Relaxed structures: W2GeSi3

In W2GeSi3, one Si atom in 12 (next to 3 Ge, 2 Si and 5 W) was replaced by Ga, As or Sn. All runs used one cell of 24 atoms, in which the atoms and the lattice relaxed.

W2GeSi3 (Fdd2), relaxed in LDA (VASP):
{"group": "Fdd2", "cell": {"a": 6.434, "b": 6.439, "c": 15.754}, "sites": [["Ge", "8a", 0, 0, 0.5832], ["Si", "8a", 0, 0, 0.0821], ["Si", "8a", 0, 0, 0.4173], ["Si", "8a", 0, 0, 0.9188], ["W", "8a", 0, 0, 0.2481], ["W", "8a", 0, 0, 0.7505]]}

W2GeSi3 (Fdd2), relaxed in revTPSS (VASP):
{"group": "Fdd2", "cell": {"a": 6.436, "b": 6.444, "c": 15.806}, "sites": [["Ge", "8a", 0, 0, 0.5834], ["Si", "8a", 0, 0, 0.0824], ["Si", "8a", 0, 0, 0.417], ["Si", "8a", 0, 0, 0.9186], ["W", "8a", 0, 0, 0.248], ["W", "8a", 0, 0, 0.7505]]}

Ga substituting for Si (next to 3 Ge, 2 Si and 5 W) in W2GeSi3 (Fdd2), 1 in 12, relaxed in LDA (VASP):
24
Lattice="4.5501 4.5511 0 4.5542 -4.5551 0 -2.2751 -2.2755 -7.9193" pbc="T T T"
W 0 0 -7.907
Si 2.279 -4.552 -6.62
Ge 0.004 -2.276 -6.6
Ge 4.55 -2.279 -6.6
Si 2.275 -0.003 -6.62
Ga 2.277 -2.278 -5.299
Si 2.275 2.276 -5.27
Si 0 0 -5.237
Si 4.552 -0.002 -5.238
W 2.275 0.029 -3.969
W 6.829 -0.033 -3.969
W 4.583 -2.28 -3.933
W 4.522 2.276 -3.933
Ge 2.277 -2.278 -2.669
Si 0 0 -2.657
Si 4.552 -0.002 -2.659
Ge 2.275 2.276 -2.627
Si 4.551 -2.279 -1.291
Si 2.276 -0.004 -1.313
Si 6.829 0 -1.313
Si 4.554 2.275 -1.291
W 4.552 -0.002 -0.066
W 2.277 -2.278 -0.002
W 0 0 -0.028

Ga substituting for Si (next to 3 Ge, 2 Si and 5 W) in W2GeSi3 (Fdd2), 1 in 12, relaxed in revTPSS (VASP):
24
Lattice="4.5524 4.5535 0 4.5577 -4.5588 0 -2.2762 -2.2768 -7.9458" pbc="T T T"
W 0 0 -7.935
Si 2.281 -4.558 -6.639
Ge 0.003 -2.278 -6.62
Ge 4.554 -2.281 -6.62
Si 2.277 -0.001 -6.639
Ga 2.279 -2.279 -5.319
Si 0 0 -5.258
Si 4.555 -0.003 -5.258
Si 2.276 2.277 -5.291
W 2.277 0.028 -3.983
W 6.833 -0.034 -3.983
W 4.586 -2.282 -3.947
W 4.524 2.277 -3.947
Ge 2.279 -2.279 -2.672
Si 0 0 -2.661
Si 4.555 -0.003 -2.663
Ge 2.276 2.277 -2.633
Si 4.554 -2.281 -1.298
Si 2.277 -0.004 -1.321
Si 6.833 -0.001 -1.321
Si 4.556 2.276 -1.298
W 4.555 -0.003 -0.067
W 2.279 -2.279 -0.003
W 0 0 -0.03

As substituting for Si (next to 3 Ge, 2 Si and 5 W) in W2GeSi3 (Fdd2), 1 in 12, relaxed in LDA (VASP):
24
Lattice="4.563 4.5632 0 4.5671 -4.5673 0 -2.2815 -2.2816 -7.9052" pbc="T T T"
W 0 0 -7.894
W 4.565 -0.002 -7.889
Si 2.285 -4.615 -6.631
Ge -0.041 -2.283 -6.609
Ge 4.608 -2.285 -6.609
Si 2.282 0.048 -6.631
As 2.284 -2.284 -5.261
Si 0 0 -5.235
Si 4.565 -0.002 -5.233
Si 2.281 2.282 -5.242
W 2.285 -4.573 -3.978
W 2.282 0.006 -3.978
W 4.569 -2.285 -3.943
W 4.561 2.281 -3.943
Si 0 0 -2.652
Ge 2.284 -2.284 -2.592
Si 4.565 -0.002 -2.649
Ge 2.281 2.282 -2.626
Si 4.571 -2.277 -1.286
Si 2.289 0.004 -1.308
Si 6.841 -0.008 -1.308
Si 4.559 2.272 -1.286
W 0 0 -0.043
W 4.565 -0.002 -0.039

As substituting for Si (next to 3 Ge, 2 Si and 5 W) in W2GeSi3 (Fdd2), 1 in 12, relaxed in revTPSS (VASP):
24
Lattice="4.565 4.5652 0 4.5698 -4.5699 0 -2.2825 -2.2826 -7.9301" pbc="T T T"
W 0 0 -7.919
W 4.567 -0.002 -7.914
Si 2.286 -4.618 -6.646
Ge -0.04 -2.284 -6.626
Ge 4.61 -2.286 -6.626
Si 2.283 0.048 -6.646
As 2.285 -2.285 -5.281
Si 0 0 -5.254
Si 4.567 -0.002 -5.252
Si 2.283 2.283 -5.264
W 2.286 -4.575 -3.992
W 4.571 -2.287 -3.956
W 2.283 0.005 -3.992
W 4.563 2.282 -3.956
Si 0 0 -2.656
Si 4.567 -0.002 -2.653
Ge 2.285 -2.285 -2.598
Ge 2.283 2.283 -2.631
Si 4.573 -2.278 -1.291
Si 2.29 0.004 -1.316
Si 6.845 -0.008 -1.316
Si 4.562 2.274 -1.291
W 0 0 -0.045
W 4.567 -0.002 -0.039

Sn substituting for Si (next to 3 Ge, 2 Si and 5 W) in W2GeSi3 (Fdd2), 1 in 12, relaxed in LDA (VASP):
24
Lattice="4.5898 4.5902 0 4.5872 -4.5876 0 -2.2949 -2.2951 -7.9579" pbc="T T T"
W 4.588 0.001 -7.952
W 0 0 -7.934
Si 2.293 -4.654 -6.689
Ge -0.066 -2.295 -6.666
Ge 4.653 -2.293 -6.666
Si 2.294 0.066 -6.689
Sn 2.294 -2.294 -5.342
Si 0 0 -5.252
Si 4.588 0.001 -5.252
Si 2.295 2.295 -5.266
W 6.884 -0.054 -3.97
W 2.293 0.057 -3.97
W 4.638 -2.296 -3.934
W 4.539 2.298 -3.934
Si 0 0 -2.666
Si 4.588 0.001 -2.675
Ge 2.294 -2.294 -2.625
Ge 2.295 2.295 -2.615
Si 4.592 -2.284 -1.3
Si 2.304 0.004 -1.322
Si 6.873 -0.001 -1.322
Si 4.585 2.287 -1.3
W 0 0 -0.052
W 4.588 0.001 -0.102

Sn substituting for Si (next to 3 Ge, 2 Si and 5 W) in W2GeSi3 (Fdd2), 1 in 12, relaxed in revTPSS (VASP):
24
Lattice="4.5933 4.5938 0 4.5895 -4.59 0 -2.2966 -2.2969 -7.9839" pbc="T T T"
W 0 0 -7.962
W 4.591 0.002 -7.979
Si 2.294 -4.66 -6.707
Ge -0.067 -2.296 -6.685
Ge 4.657 -2.294 -6.685
Si 2.295 0.07 -6.707
Sn 2.295 -2.295 -5.36
Si 0 0 -5.273
Si 4.591 0.002 -5.273
Si 2.297 2.297 -5.287
W 6.888 -0.052 -3.984
W 2.294 0.056 -3.984
W 4.64 -2.296 -3.948
W 4.543 2.3 -3.948
Si 0 0 -2.67
Si 4.591 0.002 -2.677
Ge 2.295 -2.295 -2.63
Ge 2.297 2.297 -2.622
Si 4.594 -2.285 -1.306
Si 2.305 0.005 -1.331
Si 6.878 -0.001 -1.331
Si 4.588 2.289 -1.306
W 0 0 -0.053
W 4.591 0.002 -0.098
